Relaxed structures: Mg2Ga

Films of Mg2Ga were cut with (0001), (10-10) or (10-11) faces. Each has the bulk's composition, and bare surfaces. Indices refer to the conventional cell of the ordered crystal (P63/mmc). On the hexagonal axes of the simpler crystal in which Mg and Ga aren't told apart, (0001) is of the type {0001}, (10-10) is of the type {10-10} and (10-11) is of the type {30-31}. The in-plane lattice was held at the bulk's, and all atoms relaxed.

Mg2Ga (P63/mmc), relaxed in r2SCAN+D4:
{"group": "P6_3/mmc", "cell": {"a": 3.125, "c": 14.241}, "sites": [["Ga", "2c", "1/3", "2/3", 0.25], ["Mg", "4f", "1/3", "2/3", 0.5907]]}

The (0001) surface of Mg2Ga (P63/mmc), 14.4 Å film, relaxed in r2SCAN+D4:
6
Lattice="3.1254 0 0 -1.5627 2.7066 0 0 0 24.8048" pbc="T T F"
Mg 0 1.804 6.535
Ga 1.563 0.902 8.841
Mg 0 1.804 11.11
Mg 1.563 0.902 13.695
Ga 0 1.804 15.963
Mg 1.563 0.902 18.27

The (10-10) surface of Mg2Ga (P63/mmc), 10.8 Å film, relaxed in r2SCAN:
24
Lattice="3.1332 0 0 0 14.306 0 0 0 21.989" pbc="T T F"
Mg 1.567 1.476 6.505
Mg 1.567 5.677 6.505
Ga 1.567 10.73 6.661
Mg 0 8.379 7.055
Mg 0 13.08 7.055
Ga 0 3.577 7.598
Ga 0 10.73 8.976
Mg 0 1.231 9.278
Mg 0 5.922 9.278
Mg 1.567 8.549 9.94
Mg 1.567 12.91 9.94
Ga 1.567 3.577 10.067
Ga 1.567 10.73 11.922
Mg 1.567 1.396 12.049
Mg 1.567 5.757 12.049
Mg 0 8.384 12.711
Mg 0 13.075 12.711
Ga 0 3.577 13.013
Ga 0 10.73 14.391
Mg 0 1.226 14.934
Mg 0 5.927 14.934
Ga 1.567 3.577 15.328
Mg 1.567 8.63 15.484
Mg 1.567 12.83 15.484

The (10-10) surface of Mg2Ga (P63/mmc), 10.8 Å film, relaxed in PBEsol:
24
Lattice="3.1139 0 0 0 14.4196 0 0 0 21.989" pbc="T T F"
Mg 1.557 1.507 6.498
Mg 1.557 5.702 6.498
Ga 1.557 10.815 6.819
Mg 0 8.42 7.066
Mg 0 13.209 7.066
Ga 0 3.605 7.656
Ga 0 10.815 9.112
Mg 0 1.269 9.285
Mg 0 5.941 9.285
Mg 1.557 8.554 9.92
Mg 1.557 13.075 9.92
Ga 1.557 3.605 10.163
Ga 1.557 10.815 11.826
Mg 1.557 1.344 12.069
Mg 1.557 5.866 12.069
Mg 0 8.479 12.704
Mg 0 13.151 12.704
Ga 0 3.605 12.877
Ga 0 10.815 14.333
Mg 0 1.211 14.923
Mg 0 5.999 14.923
Ga 1.557 3.605 15.17
Mg 1.557 8.717 15.491
Mg 1.557 12.912 15.491

The (10-11) surface of Mg2Ga (P63/mmc), 10.6 Å film, relaxed in r2SCAN:
24
Lattice="3.1332 0 0 -1.5666 14.561 0 0 0 23.1612" pbc="T T F"
Ga 0 11.304 6.848
Mg 1.567 13.631 6.858
Mg 0 6.267 7.346
Mg 1.567 9.057 7.581
Mg 0 1.946 8.118
Ga 1.567 4.31 8.714
Ga 1.567 11.705 9.169
Mg 0 14.069 9.58
Mg 1.567 6.955 10.027
Mg 0 9.669 10.397
Mg 1.567 2.402 10.876
Ga 0 4.819 11.191
Ga 0 12.202 11.971
Mg 0 0.058 12.285
Mg 0 7.352 12.765
Mg 1.567 10.067 13.134
Mg 0 2.952 13.581
Ga 1.567 5.316 13.992
Ga 1.567 12.711 14.447
Mg 1.567 0.514 15.043
Mg 1.567 7.964 15.58
Mg 0 10.754 15.815
Mg 1.567 3.39 16.303
Ga 0 5.717 16.313

The (10-11) surface of Mg2Ga (P63/mmc), 10.6 Å film, relaxed in PBEsol:
24
Lattice="3.1139 0 0 -1.5569 14.6696 0 0 0 23.1612" pbc="T T F"
Mg 1.557 13.772 6.881
Ga 0 11.424 7.061
Mg 0 6.328 7.355
Mg 1.557 9.103 7.598
Mg 0 2.019 8.105
Ga 1.557 4.381 8.791
Ga 1.557 11.866 9.333
Mg 0 14.274 9.565
Mg 1.557 7.008 10.059
Mg 0 9.703 10.379
Mg 1.557 2.42 10.893
Ga 0 4.855 11.258
Ga 0 12.294 11.903
Mg 0 0.059 12.268
Mg 0 7.445 12.783
Mg 1.557 10.14 13.102
Mg 0 2.874 13.596
Ga 1.557 5.282 13.828
Ga 1.557 12.768 14.37
Mg 1.557 0.459 15.056
Mg 1.557 8.046 15.563
Mg 0 10.821 15.806
Ga 0 5.724 16.1
Mg 1.557 3.376 16.28
